Relaxed structures: Na2Zn

Films of Na2Zn with (101) faces were cut to different thicknesses. Each has the bulk's composition, and bare surfaces. The in-plane lattice was held at the bulk's, and all atoms relaxed.

The (101) surface of Na2Zn (I4/mcm), 4.5 Å film, relaxed in PBE:
6
Lattice="6.1246 0.0007 0 -1.2282 6.0002 0 0 0 16.0065" pbc="T T F"
Na 1.32 2.143 6.41
Zn 4.323 1.49 7.073
Na 4.491 4.643 7.133
Zn 3.012 2.522 8.934
Na 1.615 5.369 8.874
Na -0.111 1.868 9.597

The (101) surface of Na2Zn (I4/mcm), 6.7 Å film, relaxed in PBE:
9
Lattice="6.1246 0.0007 0 -1.2282 6.0002 0 0 0 18.2449" pbc="T T F"
Na 1.312 2.14 6.444
Na 4.462 4.72 6.994
Zn 4.338 1.652 7.106
Na 1.519 5.334 8.609
Zn 3.064 2.521 9.122
Na 0.005 1.571 9.636
Zn 1.957 3.595 11.139
Na 4.938 4.332 11.251
Na 3.042 0.728 11.801

The (101) surface of Na2Zn (I4/mcm), 9.0 Å film, relaxed in PBE:
12
Lattice="6.1246 0.0007 0 -1.2282 6.0002 0 0 0 20.4832" pbc="T T F"
Na 1.325 2.09 6.498
Na 4.396 4.631 6.99
Zn 4.35 1.547 7.263
Na 1.531 5.275 8.7
Zn 3.018 2.505 9.187
Na 0.054 1.613 9.665
Na 4.822 4.404 10.819
Zn 1.859 3.512 11.296
Na 3.346 0.742 11.784
Zn 0.527 4.47 13.221
Na 0.481 1.386 13.494
Na 3.552 3.927 13.985

The (101) surface of Na2Zn (I4/mcm), 11.2 Å film, relaxed in PBE:
15
Lattice="6.1246 0.0007 0 -1.2282 6.0002 0 0 0 22.7215" pbc="T T F"
Na 1.227 2.238 6.477
Na 4.352 4.759 7.047
Zn 4.253 1.661 7.258
Na 1.443 5.356 8.672
Zn 2.915 2.665 9.199
Na -0.004 1.684 9.579
Na 4.885 4.394 10.993
Zn 1.848 3.54 11.361
Na 3.304 0.686 11.729
Na 0.401 1.353 13.142
Zn 0.778 4.41 13.522
Na 3.709 3.507 14.049
Zn -0.475 5.518 15.463
Na 3.768 0.237 15.674
Na 0.698 2.67 16.244
